Relaxed structures: Ru2O3

The amount of F in Ru2O3 was varied, by putting it in place of one O atom (site 2 of 2) in cells of 40 and 10 atoms. In each cell the atoms and the lattice relaxed.

F substituting for O (site 2 of 2) in Ru2O3 (C2/c), 4.17% F, relaxed in PBE:
{"group": "C2", "cell": {"a": 10.99, "b": 10.606, "c": 8.367, "beta": 118.39}, "sites": [["F", "2a", 0, 0.8321, 0], ["O", "2a", 0, 0.3448, 0], ["O", "2b", 0, 0.0924, 0.5], ["O", "2b", 0, 0.5927, 0.5], ["O", "4c", 0.0154, 0.0802, 0.8536], ["O", "4c", 0.016, 0.8275, 0.3487], ["O", "4c", 0.0193, 0.3285, 0.3529], ["O", "4c", 0.0219, 0.5766, 0.8513], ["O", "4c", 0.2289, 0.1744, 0.15], ["O", "4c", 0.2313, 0.4226, 0.648], ["O", "4c", 0.2322, 0.9217, 0.6461], ["O", "4c", 0.2325, 0.6706, 0.1478], ["O", "4c", 0.2493, 0.1568, 0.5015], ["O", "4c", 0.2495, 0.4084, 0.0015], ["Ru", "4c", 0.106, 0.253, 0.8916], ["Ru", "4c", 0.1091, 0.0017, 0.392], ["Ru", "4c", 0.1093, 0.5008, 0.3937], ["Ru", "4c", 0.1194, 0.7473, 0.8915], ["Ru", "4c", 0.1392, 0.4984, 0.1066], ["Ru", "4c", 0.1399, 0.7489, 0.6012], ["Ru", "4c", 0.14, 0.2482, 0.6073], ["Ru", "4c", 0.1455, 0.0032, 0.1069]]}

F substituting for O (site 2 of 2) in Ru2O3 (C2/c), 16.7% F, relaxed in PBE:
10
Lattice="2.6889 4.2194 -0.0339 -2.6261 4.2587 0.038 0.0872 2.8206 4.9117" pbc="T T T"
Ru -1.288 3.349 0.125
O 0.528 3.611 1.062
F -2.162 4.961 1.26
O 0.552 6.27 1.385
Ru -1.234 6.559 2.371
Ru 1.372 4.891 2.642
O -0.425 5.03 3.525
O 2.389 6.338 3.655
O -0.401 7.687 3.86
Ru 1.421 7.798 4.694
